Orthorhombic TiVNi2Si2Ge2 from first principles

This crystal was derived from TiVNi2Si4 (Pmm2; itself made from TiSi by substitution) by rearranging the Ti and V atoms into a pattern of space group I4/mmm, then replacing 50% of the Si by Ge in an ordered pattern.

How was it computed?
VASP relaxed the cell in r2SCAN, with PBE PAW potentials (Si, Ti_sv, V_sv, Ni, Ge_d), a 500 eV cutoff, Gaussian smearing of 0.1 eV. A copy was also relaxed with PBEsol (GPAW) and the machine-learned potential MACE-MPA-0.

Computing times, on virtual CPUs of a shared Intel Xeon server
Method | k-points | One run
r2SCAN (VASP) | 10×10×10 | not given
r2SCAN (GPAW) | 10×10×10 | 14 min on 8 CPUs
PBEsol (GPAW) | 10×10×10 | 4.9 min on 8 CPUs
r2SCAN+rVV10 (VASP) | 10×10×10 | not given
MACE-MPA-0 | n/a | under 1 s on 1 CPU
One run is the wall time to compute the 8-atom cell from scratch, at fixed geometry with those k-points, plus any analysis of its bands, orbitals and charges, which differs between methods.

A machine-learned potential finds that this structure, once disturbed, distorts and gains at least 29 meV per atom. The properties listed below are for a state with no moment on Ni. The density of states is a broadened average over interpolated bands, and can be 20% or more from the value at the Fermi level itself.

Where are the atoms?
data_TiVNi2Si2Ge2
_symmetry_space_group_name_H-M 'Fmmm'
_symmetry_Int_Tables_number 69
_cell_length_a 6.939
_cell_length_b 7.328
_cell_length_c 8.123
_cell_angle_alpha 90
_cell_angle_beta 90
_cell_angle_gamma 90
loop_
_atom_site_label
_atom_site_fract_x
_atom_site_fract_y
_atom_site_fract_z
Ge1 0.25 0 0.25
Si1 0.25 0.25 0
Ti1 0 0 0.5
V1 0 0 0
Ni1 0 0.25 0.25

What does the calculation predict?
Property | r2SCAN | PBEsol | MACE-MPA-0
Formation energy (eV/atom) | −0.261 | −0.376 | −0.342
Volume per atom (Å³) | 12.91 | 12.82 | 13.02
Bulk modulus (GPa) | n/a | n/a | 160
Density of states within 0.4 eV of E_F (states/eV per atom) | 0.58 | 0.63 | n/a

It has no band gap in r2SCAN, and the states at the Fermi level are mainly V d and Ni d.

What is known of its stability?
At 0 K, MACE-MPA-0 finds it unstable, with imaginary vibration at the zone centre (down to 97i cm⁻¹).